Cs2KInBr3Cl (Pm)

Cs2KInBr3Cl was derived from Cs2KInBr4 (P2/m) by replacing 25% of the Br by Cl in an ordered pattern.

Our DFT code relaxed the cell in r2SCAN, with our DFT code's soft PAW datasets, plane waves to 500 eV, Gaussian smearing of 0.02 eV. That geometry also served for the hybrid HSE06 (VASP). A copy was also relaxed with PBEsol (our DFT code).

Computing times, on virtual CPUs of a shared AMD EPYC server
Method | k-points | One run
r2SCAN (our DFT code) | 3×5×3 | 59 s on 1 CPU
PBEsol (our DFT code) | 3×5×3 | 29 s on 1 CPU
revTPSS (VASP) | 3×5×3 | not given
HSE06 (VASP) | 2×3×2 | not given
DSH+SOC (our DFT code) | 2×3×2 | 5.5 min on 2 CPUs
One run is the wall time to compute the 8-atom cell from scratch, at fixed geometry with those k-points, plus any analysis of its bands, orbitals and charges, which differs between methods. One run of DSH+SOC (our DFT code) leaves out the run for its permittivity.

The formation energy's elemental references include the Br2 molecule.

The crystal is monoclinic (Pm). Its primitive cell in POSCAR format:
Cs2KInBr3Cl
1.0
8.503 0 0.0215
0 4.8456 0
-2.8181 0 7.9501
K Cl Br In Cs
1 1 3 1 2
Direct
0.0118 0.5 0.509
0.2241 0 0.7285
0.75 0 0.2777
0.2652 0.5 0.2793
0.7508 0.5 0.7235
0.5096 0 0.5
0.0033 0 0.0036
0.4852 0.5 0.9785

K has 4 Br at 3.30 to 3.43 and 2 Cl at 3.22 Å; In has 5 Br at 3.20 to 3.33 Å.

Property | r2SCAN | HSE06 | PBEsol
Band gap (eV) | 3.31 | 3.80 | 2.83
Formation energy (eV/atom) | −1.798 | n/a | −1.604
Volume per atom (Å³) | 40.98 | n/a | 39.11
Bulk modulus (GPa) | n/a | n/a | 15
Harmonic-mean electron mass (m_e) | 0.616 | n/a | 0.555
Long-wavelength refractive index | 1.71 | n/a | 1.79

In r2SCAN the gap is indirect; the valence edge is mainly Br p and In s; the conduction edge is mainly In p. HLE16 in the program VASP disagrees on the harmonic-mean electron mass, giving 0.916 m_e. The hybrid DSH+SOC in our DFT code disagrees on the band gap, giving 5.11 eV.

At 0 K, r2SCAN finds a vibration that is very soft or unstable.